MgGa2HfO6 (R3)

This crystal was modelled from MgGa2SnO6 (R3) by replacing Sn by Hf.

VASP relaxed the cell in r2SCAN, with PBE PAW potentials (O, Mg, Ga_d, Hf_pv), a 520 eV cutoff, Gaussian smearing of 0.02 eV. That geometry also served for the hybrid HSE06 (VASP). A copy was also relaxed with PBEsol (VASP).

Computing times, on virtual CPUs of a shared AMD EPYC server
Method | k-points | One run
r2SCAN (VASP) | 6×6×6 | 5.7 min on 1 CPU
PBEsol (VASP) | 6×6×6 | 2.3 min on 1 CPU
rSCAN (VASP) | 6×6×6 | 10 min on 1 CPU
HLE17 (VASP) | 6×6×6 | 7.9 min on 1 CPU
r2SCAN0 (VASP) | 3×3×3 | 12 min on 8 CPUs
HSE06 (VASP) | 3×3×3 | 11 min on 8 CPUs
HSE06+BSE (VASP) | 5×5×5 | 12 min on 16 CPUs
One run is the wall time to compute the 10-atom cell from scratch, at fixed geometry with those k-points, plus any analysis of its bands, orbitals and charges, which differs between methods. Semilocal runs correct the energies, forces and stresses of r2SCAN0 (VASP) and HSE06 (VASP) for a coarse k-mesh, and a single run's time leaves them out. The time of a method with +BSE in its name includes its semilocal bands and screening, but not the run whose gap it borrows.

Optical values are for the mean permittivity over polarisations, from direct transitions, broadened by 0.1 eV or more, and lack excitons, local fields and phonons. They have a k-mesh of their own (12×12×12), which can leave them a few per cent off. For HSE06 they come from the transitions of r2SCAN, all moved by the difference between the direct gaps, which can jump by a few tenths of an eV where that gap changes its k-point or its bands. The onset of absorption is not the band gap. In tests on known crystals, it was typically 23% too low in PBEsol and 8% too low in r2SCAN, but 9% too high with the hybrid HSE06. In tests on transparent crystals, the index at 589 nm was typically 11% too high in PBEsol and 6% too high in r2SCAN, and 3 or 4% off with the hybrid HSE06. The HSE06 k-mesh is coarse, which can put its gap about 0.05 eV off.

Property | Method and value
Band gap (eV) | r2SCAN gives 4.37, HSE06 gives 5.43, PBEsol gives 3.61
Formation energy (eV/atom) | r2SCAN gives −2.781, PBEsol gives −2.594
Volume per atom (Å³) | r2SCAN gives 10.48, PBEsol gives 10.49
Onset of strong absorption (10 per μm), in eV | r2SCAN gives 5.26, HSE06 gives 6.10, PBEsol gives 4.54
Reflectance at 589 nm (%) | r2SCAN gives 11.1, HSE06 gives 9.8, PBEsol gives 13.2
Refractive index at 589 nm | r2SCAN gives 2.00, HSE06 gives 1.91, PBEsol gives 2.14

In r2SCAN the gap is indirect; the valence edge is mainly O p; the conduction edge is mainly Ga s and O s. Excitons were added by the Bethe-Salpeter equation (HSE06+BSE, in VASP), on r2SCAN bands moved rigidly to the gap of HSE06. The equation's k-mesh and limited bands can put its refractive index 5% off, or 10% near the absorption edge. HSE06's gap is often 1 to 3 eV too narrow in a wide-gap crystal, and about 1 eV in a thin film, which puts the excitons too low by as much, and an index up to 15% too high. In HSE06+BSE, the mean refractive index at 589 nm is 2.04.

At 0 K, the machine-learned potential SevenNet-0 finds no imaginary vibration in a supercell of 80 atoms.

The crystal is trigonal (R3). Its primitive cell in POSCAR format:
MgGa2HfO6
1.0
2.5655 1.4812 4.5958
-2.5655 1.4812 4.5958
0 -2.9624 4.5958
O Mg Ga Hf
6 1 2 1
Direct
0.5801 0.9112 0.1877
0.9112 0.1877 0.5801
0.1877 0.5801 0.9112
0.4114 0.0851 0.6839
0.0851 0.6839 0.4114
0.6839 0.4114 0.0851
0.9987 0.9987 0.9987
0.7857 0.7857 0.7857
0.2913 0.2913 0.2913
0.5017 0.5017 0.5017

Hf has 6 O at 2.02 to 2.14 Å; Mg has 6 O at 2.05 to 2.14 Å; Ga has 6 O at 1.92 to 2.15 Å.